Relaxed structures: Mg2Ru2P

One point defect at a time was put into Mg2Ru2P: H interstitial; O interstitial. The perfect cell has 30 atoms. Its lattice was held, and the atoms relaxed.

Mg2Ru2P (C2/m), relaxed in r2SCAN:
{"group": "C2/m", "cell": {"a": 8.491, "b": 8.491, "c": 4.34, "beta": 90.0}, "sites": [["Mg", "4g", 0, 0.1636, 0], ["Mg", "4i", 0.1636, 0.5, 0.9998], ["P", "4f", 0.25, 0.25, 0.5], ["Ru", "4h", 0, 0.3477, 0.5], ["Ru", "4i", 0.1523, 0, 0.5002]]}

Mg2Ru2P (C2/m), relaxed in PBEsol:
{"group": "C2/m", "cell": {"a": 8.458, "b": 8.458, "c": 4.338, "beta": 90.0}, "sites": [["Mg", "4g", 0, 0.164, 0], ["Mg", "4i", 0.1639, 0.5, 0.9998], ["P", "4f", 0.25, 0.25, 0.5], ["Ru", "4h", 0, 0.3481, 0.5], ["Ru", "4i", 0.1519, 0, 0.5001]]}

Mg2Ru2P (C2/m), relaxed in r2SCAN+D3(BJ)-ATM:
{"group": "C2/m", "cell": {"a": 8.473, "b": 8.473, "c": 4.314, "beta": 90.0}, "sites": [["Mg", "4g", 0, 0.1635, 0], ["Mg", "4i", 0.1634, 0.5, 0.9999], ["P", "4f", 0.25, 0.25, 0.5], ["Ru", "4h", 0, 0.3476, 0.5], ["Ru", "4i", 0.1524, 0, 0.5001]]}

A neutral H interstitial in Mg2Ru2P (C2/m), 30-atom cell, relaxed in r2SCAN:
31
Lattice="6.0039 0 4.3397 0 6.0039 4.3397 -6.0039 -6.0039 4.3397" pbc="T T T"
P 0.033 0.053 2.098
H -0.805 -2.141 3.868
Mg 1.099 -2.035 4.291
Mg -2.078 -0.87 4.325
Mg 4.021 -0.928 4.305
Mg 2.032 1.001 4.295
Mg -0.97 2.074 4.301
Mg 0.989 4.022 4.304
Ru -2.071 -5.053 6.459
Ru -5.064 -3.875 6.473
Ru 0.933 -3.893 6.472
P -2.984 -2.966 6.47
Ru -0.901 -2.055 6.485
Ru -3.901 -0.881 6.462
Ru 2.102 -0.892 6.454
P 0.021 0.024 6.458
Ru -2.065 0.945 6.456
Ru 3.947 0.951 6.456
Ru 0.958 2.097 6.46
P 3.028 3.033 6.456
Ru -0.901 3.96 6.516
Ru 2.113 5.125 6.451
Mg -0.966 -3.939 8.634
Mg 0.983 -1.977 8.634
Mg -2.013 -0.974 8.637
Mg -3.952 1.025 8.638
Mg 2.024 1.032 8.629
Mg -0.915 1.959 8.639
Ru -0.898 -2.048 10.818
P 0.016 0.032 10.809
P 3.009 3.025 10.777

A neutral H interstitial in Mg2Ru2P (C2/m), 30-atom cell, relaxed in PBEsol:
31
Lattice="5.9804 0 4.3381 0 5.9804 4.3381 -5.9804 -5.9804 4.3381" pbc="T T T"
P 0.033 0.051 2.1
H -0.797 -2.136 3.872
Mg 1.106 -2.024 4.293
Mg -2.074 -0.862 4.322
Mg 4.01 -0.927 4.305
Mg 2.023 1 4.292
Mg -0.971 2.064 4.299
Mg 0.989 4.008 4.301
Ru -2.066 -5.036 6.461
Ru -5.048 -3.856 6.468
Ru 0.927 -3.874 6.468
P -2.972 -2.954 6.464
Ru -0.892 -2.051 6.465
Ru -3.884 -0.874 6.462
Ru 2.098 -0.884 6.458
P 0.021 0.024 6.452
Ru -2.06 0.939 6.457
Ru 3.928 0.944 6.457
Ru 0.945 2.095 6.453
P 3.014 3.021 6.454
Ru -0.892 3.941 6.517
Ru 2.107 5.106 6.451
Mg -0.965 -3.927 8.63
Mg 0.979 -1.965 8.631
Mg -2.004 -0.974 8.628
Mg -3.939 1.021 8.635
Mg 2.012 1.033 8.626
Mg -0.914 1.94 8.639
Ru -0.893 -2.043 10.81
P 0.015 0.032 10.809
P 3 3.014 10.779

A neutral H interstitial in Mg2Ru2P (C2/m), 30-atom cell, relaxed in r2SCAN+D3(BJ)-ATM:
31
Lattice="5.9914 0 4.3141 0 5.9914 4.3141 -5.9914 -5.9914 4.3141" pbc="T T T"
P 0.032 0.052 2.087
H -0.803 -2.136 3.86
Mg 1.098 -2.033 4.265
Mg -2.076 -0.866 4.298
Mg 4.012 -0.926 4.281
Mg 2.028 0.997 4.268
Mg -0.967 2.07 4.275
Mg 0.986 4.012 4.278
Ru -2.066 -5.042 6.421
Ru -5.054 -3.868 6.434
Ru 0.932 -3.885 6.434
P -2.978 -2.96 6.431
Ru -0.899 -2.05 6.441
Ru -3.894 -0.88 6.424
Ru 2.097 -0.89 6.416
P 0.02 0.025 6.419
Ru -2.061 0.944 6.418
Ru 3.939 0.95 6.418
Ru 0.956 2.092 6.42
P 3.021 3.028 6.417
Ru 2.107 5.114 6.413
Ru -0.898 3.951 6.48
Mg -0.964 -3.93 8.582
Mg 0.979 -1.973 8.583
Mg -2.009 -0.971 8.585
Mg -3.942 1.022 8.587
Mg 2.02 1.03 8.579
Mg -0.911 1.953 8.587
P 0.016 0.032 10.746
P 3.004 3.019 10.715
Ru -0.897 -2.043 10.754

A neutral O interstitial in Mg2Ru2P (C2/m), 30-atom cell, relaxed in r2SCAN:
31
Lattice="6.0039 0 4.3397 0 6.0039 4.3397 -6.0039 -6.0039 4.3397" pbc="T T T"
O -0.001 -0.001 0.367
P 0.015 0.012 2.077
P -3.012 -3.014 2.244
Ru 0.95 2.135 2.359
Mg -4.128 -5.077 4.395
Mg 0.994 -2.016 4.439
Mg -2.012 -0.967 4.447
Mg 4.127 -0.933 4.388
Mg 0.933 4.126 4.402
Mg 2.053 0.981 4.469
Mg -0.95 2.041 4.457
Ru -2.112 -5.078 6.481
Ru 0.914 -3.92 6.495
Ru -3.915 -0.909 6.484
P -2.994 -2.985 6.575
Ru -0.902 -2.097 6.59
Ru 2.098 -0.92 6.588
P 0.008 0.009 6.579
Ru -2.101 0.899 6.574
Ru 0.897 2.113 6.581
P 3.003 2.999 6.604
Ru 3.887 0.936 6.694
Ru -0.951 3.891 6.681
Ru 2.144 5.075 6.686
Mg -0.933 -4.131 8.73
Mg 0.966 -2.06 8.717
Mg -2.06 -0.991 8.718
Mg 2.022 0.982 8.71
Mg -1.008 2.038 8.711
P -0.025 -0.022 10.709
Ru -0.909 -2.125 10.824

A neutral O interstitial in Mg2Ru2P (C2/m), 30-atom cell, relaxed in PBEsol:
31
Lattice="5.9804 0 4.3381 0 5.9804 4.3381 -5.9804 -5.9804 4.3381" pbc="T T T"
O -0.001 -0.001 0.352
P 0.014 0.011 2.068
P -2.999 -3.003 2.243
Ru 0.943 2.123 2.354
Mg -4.098 -5.046 4.393
Mg 0.987 -2.003 4.436
Mg -2 -0.963 4.443
Mg 4.097 -0.941 4.387
Mg 0.94 4.096 4.401
Mg 2.041 0.978 4.464
Mg -0.949 2.03 4.452
Ru -2.107 -5.059 6.483
Ru 0.907 -3.904 6.494
Ru -3.898 -0.903 6.487
Ru 5.075 3.86 6.484
P -2.982 -2.973 6.573
Ru -0.895 -2.088 6.588
Ru 2.094 -0.915 6.587
P 0.009 0.01 6.581
Ru -2.093 0.894 6.575
Ru 0.892 2.108 6.579
P 2.99 2.987 6.6
Ru 3.875 0.927 6.687
Ru -0.942 3.879 6.675
Ru 2.131 5.059 6.68
Mg -0.941 -4.101 8.726
Mg 0.968 -2.051 8.716
Mg -2.05 -0.989 8.718
Mg 2.012 0.981 8.709
Mg -1.005 2.028 8.712
P -0.026 -0.022 10.724

A neutral O interstitial in Mg2Ru2P (C2/m), 30-atom cell, relaxed in r2SCAN+D3(BJ)-ATM:
31
Lattice="5.9914 0 4.3141 0 5.9914 4.3141 -5.9914 -5.9914 4.3141" pbc="T T T"
O -0.001 -0.001 0.361
P 0.015 0.012 2.069
P -3.006 -3.008 2.231
Ru 0.949 2.13 2.347
Mg -4.117 -5.065 4.37
Mg 0.99 -2.013 4.413
Mg -2.009 -0.964 4.421
Mg 4.116 -0.931 4.363
Mg 2.052 0.978 4.443
Mg -0.948 2.04 4.431
Mg 0.932 4.116 4.378
Ru -2.108 -5.067 6.442
Ru -3.908 -0.907 6.445
Ru 0.912 -3.914 6.456
P -2.988 -2.979 6.537
Ru 2.094 -0.918 6.549
P 0.008 0.009 6.54
Ru -2.096 0.898 6.536
Ru 0.896 2.109 6.541
Ru -0.9 -2.092 6.552
P 2.996 2.993 6.565
Ru -0.949 3.884 6.643
Ru 2.139 5.065 6.648
Ru 3.881 0.934 6.655
Mg -0.932 -4.121 8.679
Mg 0.964 -2.059 8.665
Mg -2.059 -0.989 8.667
Mg 2.019 0.979 8.658
Mg -1.005 2.035 8.66
P -0.026 -0.022 10.641
Ru -0.909 -2.121 10.759
